Relaxed structures: Zn2SSe

The S and Se atoms of Zn2SSe were arranged in different patterns on the sites that they share. All patterns used one cell of 12 atoms with 6 of these sites, and the atoms and the lattice relaxed.

Zn2SSe (Cm), Cm order with 44% unlike pairs, relaxed in r2SCAN (VASP):
{"group": "Cm", "cell": {"a": 20.31, "b": 3.907, "c": 6.766, "beta": 109.46}, "sites": [["S", "2a", 0.2089, 0.5, 0.0415], ["S", "2a", 0.2093, 0, 0.5448], ["S", "2a", 0.3725, 0.5, 0.8717], ["Se", "2a", 0.0433, 0.5, 0.2068], ["Se", "2a", 0.0433, 0, 0.712], ["Se", "2a", 0.3731, 0, 0.3735], ["Zn", "2a", 0.1709, 0, 0.8393], ["Zn", "2a", 0.1719, 0.5, 0.3388], ["Zn", "2a", 0.3305, 0.5, 0.1542], ["Zn", "2a", 0.3315, 0, 0.6739], ["Zn", "2a", 0.4949, 0.5, 0.9954], ["Zn", "2a", 0.4999, 0, 0.4981]]}

Zn2SSe (Cm), Cm order with 44% unlike pairs, relaxed in PBEsol (GPAW):
{"group": "Cm", "cell": {"a": 20.183, "b": 3.884, "c": 6.725, "beta": 109.43}, "sites": [["S", "2a", 0.2089, 0.5, 0.377], ["S", "2a", 0.2091, 0, 0.8741], ["S", "2a", 0.3724, 0.5, 0.8732], ["Se", "2a", 0.0433, 0, 0.3738], ["Se", "2a", 0.0435, 0.5, 0.8798], ["Se", "2a", 0.3731, 0, 0.3723], ["Zn", "2a", 0.0001, 0.5, 0.5015], ["Zn", "2a", 0.1709, 0, 0.5032], ["Zn", "2a", 0.1722, 0.5, 0.0063], ["Zn", "2a", 0.3306, 0.5, 0.5069], ["Zn", "2a", 0.3314, 0, 0.9886], ["Zn", "2a", 0.4946, 0.5, 0.9933]]}

Zn2SSe (Cm), Cm order with 44% unlike pairs, relaxed in LDA (CP2K):
{"group": "Cm", "cell": {"a": 20.021, "b": 3.854, "c": 6.671, "beta": 109.44}, "sites": [["S", "2a", 0.2089, 0.5, 0.3769], ["S", "2a", 0.2091, 0, 0.874], ["S", "2a", 0.3723, 0.5, 0.873], ["Se", "2a", 0.0434, 0, 0.3741], ["Se", "2a", 0.0435, 0.5, 0.8802], ["Se", "2a", 0.3731, 0, 0.372], ["Zn", "2a", 0.0001, 0.5, 0.5018], ["Zn", "2a", 0.171, 0, 0.5032], ["Zn", "2a", 0.1722, 0.5, 0.0063], ["Zn", "2a", 0.3306, 0.5, 0.5068], ["Zn", "2a", 0.3313, 0, 0.9882], ["Zn", "2a", 0.4945, 0.5, 0.9936]]}

Zn2SSe (Cm), Cm order with 61% unlike pairs, relaxed in r2SCAN (VASP):
{"group": "Cm", "cell": {"a": 20.292, "b": 3.909, "c": 6.767, "beta": 109.45}, "sites": [["S", "2a", 0.128, 0, 0.1272], ["S", "2a", 0.2946, 0, 0.6222], ["S", "2a", 0.4609, 0.5, 0.6304], ["Se", "2a", 0.1271, 0.5, 0.6261], ["Se", "2a", 0.294, 0.5, 0.1306], ["Se", "2a", 0.4607, 0, 0.124], ["Zn", "2a", 0.0061, 0, 0.9981], ["Zn", "2a", 0.1669, 0.5, 0.0085], ["Zn", "2a", 0.1716, 0, 0.4949], ["Zn", "2a", 0.3331, 0, 0.9871], ["Zn", "2a", 0.3384, 0.5, 0.5153], ["Zn", "2a", 0.499, 0, 0.5064]]}

Zn2SSe (Cm), Cm order with 61% unlike pairs, relaxed in PBEsol (GPAW):
{"group": "Cm", "cell": {"a": 20.169, "b": 3.885, "c": 6.727, "beta": 109.45}, "sites": [["S", "2a", 0.039, 0, 0.3695], ["S", "2a", 0.2055, 0.5, 0.3783], ["S", "2a", 0.3719, 0.5, 0.8731], ["Se", "2a", 0.0392, 0.5, 0.8758], ["Se", "2a", 0.2057, 0, 0.869], ["Se", "2a", 0.3727, 0, 0.3736], ["Zn", "2a", 0.0009, 0.5, 0.4932], ["Zn", "2a", 0.1615, 0, 0.4844], ["Zn", "2a", 0.1667, 0.5, 0.0134], ["Zn", "2a", 0.3285, 0.5, 0.5059], ["Zn", "2a", 0.3328, 0, 0.9909], ["Zn", "2a", 0.4939, 0.5, 0.0021]]}

Zn2SSe (Cm), Cm order with 61% unlike pairs, relaxed in LDA (CP2K):
{"group": "Cm", "cell": {"a": 20.006, "b": 3.853, "c": 6.673, "beta": 109.46}, "sites": [["S", "2a", 0.039, 0, 0.3694], ["S", "2a", 0.2054, 0.5, 0.3784], ["S", "2a", 0.3719, 0.5, 0.8729], ["Se", "2a", 0.0391, 0.5, 0.8759], ["Se", "2a", 0.2057, 0, 0.8689], ["Se", "2a", 0.3728, 0, 0.3736], ["Zn", "2a", 0.001, 0.5, 0.4932], ["Zn", "2a", 0.1615, 0, 0.4842], ["Zn", "2a", 0.1668, 0.5, 0.0137], ["Zn", "2a", 0.3284, 0.5, 0.5059], ["Zn", "2a", 0.3328, 0, 0.9907], ["Zn", "2a", 0.4938, 0.5, 0.0024]]}

Zn2SSe (Cm), relaxed in LDA (CP2K):
{"group": "Cm", "cell": {"a": 6.67, "b": 3.853, "c": 6.676, "beta": 109.43}, "sites": [["S", "2a", 0.3821, 0, 0.1251], ["Se", "2a", 0.3835, 0.5, 0.6288], ["Zn", "2a", 0.0039, 0.5, 0.4898], ["Zn", "2a", 0.0114, 0, 0.0132]]}
